Computed properties of La5AlO9 (P3m1)

La5AlO9 was built from La5YO9 (P3m1; itself made from La2O3 by substitution) by replacing Y by Al.

The geometry is from PBE (VASP, 520 eV cutoff) under symmetry constraints. Single-point runs followed with the hybrid HSE06@PBE (GPAW). Values from the machine-learned potential SevenNet-l3i5 follow a separate relaxation.

Computing times, on virtual CPUs of a shared server
Method | k-points | One run
PBE (VASP) | 8×8×2 | not given
HSE06@PBE (GPAW) | 5×5×1 | 11 min on 6 CPUs
SevenNet-l3i5 | n/a | 1.3 s on 1 CPU
One run is the wall time to compute the 15-atom cell from scratch, at fixed geometry with those k-points, plus any analysis of its bands, orbitals and charges, which differs between methods.

A machine-learned potential finds that this structure, once disturbed, distorts and gains at least 180 meV per atom.

The crystal is trigonal (P3m1). Its primitive cell in POSCAR format:
La5AlO9
1.0
0 -3.3467 1.9322
0 3.3467 1.9322
-17.9581 0 0
O Al La
9 1 5
Direct
0 0 0.8563
0.3333 0.6667 0.7661
0.6667 0.3333 0.9796
0 0 0.565
0.3333 0.6667 0.4621
0.6667 0.3333 0.6832
0 0 0.211
0.3333 0.6667 0.1091
0.6667 0.3333 0.3335
0 0 0.7558
0.3333 0.6667 0.9028
0 0 0.4309
0.3333 0.6667 0.6106
0 0 0.0776
0.3333 0.6667 0.2564

Al has 4 O at 1.80 to 2.24 Å.

At 0 K, SevenNet-l3i5 finds it unstable, with imaginary vibration at the zone centre (down to 249i cm⁻¹).

Band gap (eV): PBE gives 2.33, HSE06@PBE gives 3.72
Formation energy (eV/atom): PBE gives −3.156, SevenNet-l3i5 gives −3.149
Volume per atom (Å³): PBE gives 15.48, SevenNet-l3i5 gives 15.47
Harmonic-mean electron mass (m_e): PBE gives 0.894

In PBE the gap is indirect; the valence edge is mainly O p; the conduction edge is mainly O p and Al s.